Monoclinic NaLi2Ce3S6 from first principles

NaLi2Ce3S6 was modelled from NaCeSe2 (R-3m) by replacing Se by S, then replacing 66.7% of the Na by Li in an ordered pattern.

We optimised the atoms and lattice with plane-wave PBEsol in our DFT code, keeping the symmetry. For comparison we relaxed it with the hybrid HSE06 (our DFT code) and the machine-learned potential PET-OMat-S.

Computing times, on virtual CPUs of a shared AMD EPYC server
Method | k-points | One run
PBEsol (our DFT code) | 5×5×5 | 2.1 min on 2 CPUs
HSE06 (our DFT code) | 5×5×5 | 9.4 min on 16 CPUs
PET-OMat-S | n/a | under 1 s on 1 CPU
One run is the wall time to compute the 12-atom cell from scratch, at fixed geometry with those k-points, plus any analysis of its bands, orbitals and charges, which differs between methods.

The formation energy's elemental references include the S8 molecule. Bulk NaLi2Ce3S6 was computed with parallel spins. At its relaxed geometry under PBEsol, the lower of two antiparallel starts ends within 15 meV per magnetic atom, so the true order is left open.

The crystal is monoclinic, C2/m (No. 12), with a = 6.982 Å, b = 12.087 Å, c = 6.648 Å, β = 110.6°. Its sites are Li 4g (0, 0.1670, 0); Na 2b (0, 1/2, 0); S 8j (0.253, 0.3302, 0.251), 4i (0.243, 0, 0.249); Ce 4h (0, 0.3346, 1/2), 2c (0, 0, 1/2).

Property | PBEsol | HSE06 | PET-OMat-S
Band gap (eV) | 0.00 | 2.74 | n/a
Formation energy (eV/atom) | −1.717 | −2.210 | −1.744
Spin moment per atom (μB) | 0.25 | 0.25 | n/a
Volume per atom (Å³) | 21.89 | 23.38 | 23.24
Bulk modulus (GPa) | n/a | n/a | 35

It has no band gap in PBEsol. PBEsol+SOC in the program VASP has no result, as it failed a test of convergence. r2SCAN in our DFT code has no result, as it didn't converge within the allowed steps.

At 0 K, PBEsol finds no imaginary vibration at the zone centre. Its PBEsol energy of mixing from NaCeS2 and LiCeS2 in the R-3m structure is +9 meV/atom.